Trigonal LaBiTi2O6 from first principles

This crystal was built from LaYAl2O6 (R32; itself made from LaAlO3 by substitution) by replacing Y by Bi, then replacing Al by Ti.

How was it computed?
PBE: plane-wave DFT (Quantum ESPRESSO), gave the structure
PBEsol+U: plane-wave DFT (VASP; U = 4.2 eV on Ti d), at the PBE geometry
MACE-MPA-0: machine-learned potential, relaxed for itself

Computing times, on virtual CPUs of a shared server
Method | k-points | One run
PBE (Quantum ESPRESSO) | 7×7×7 | 3.7 min on 8 CPUs
PBEsol+U (VASP) | 7×7×7 | not given
SCAN (VASP) | 7×7×7 | not given
MACE-MPA-0 | n/a | under 1 s on 1 CPU
One run is the wall time to compute the 10-atom cell from scratch, at fixed geometry with those k-points, plus any analysis of its bands, orbitals and charges, which differs between methods.

The density of states is a broadened average over interpolated bands, and can be 20% or more from the value at the Fermi level itself.

Where are the atoms?
Trigonal, R32 (No. 155, hexagonal axes), with a = 5.711 Å, c = 13.205 Å
O 9d (0, 0.4307, 0), 9e (0, 0.5710, 1/2)
Ti 6c (0, 0, 0.2462)
Bi 3a (0, 0, 0)
La 3b (0, 0, 1/2)

What is known of its stability?
At 0 K, MACE-MPA-0 finds it unstable, with imaginary vibration at the zone centre (down to 94i cm⁻¹).

What does the calculation predict?
Method | Formation energy (eV/atom) | Volume per atom (Å³) | Density of states at E_F (states/eV per atom)
PBE | −2.608 | 12.43 | 0.45
PBEsol+U | n/a | n/a | 0.38
MACE-MPA-0 | −2.768 | 12.60 | n/a

It has no band gap in PBE, and the states at the Fermi level are mainly Ti d.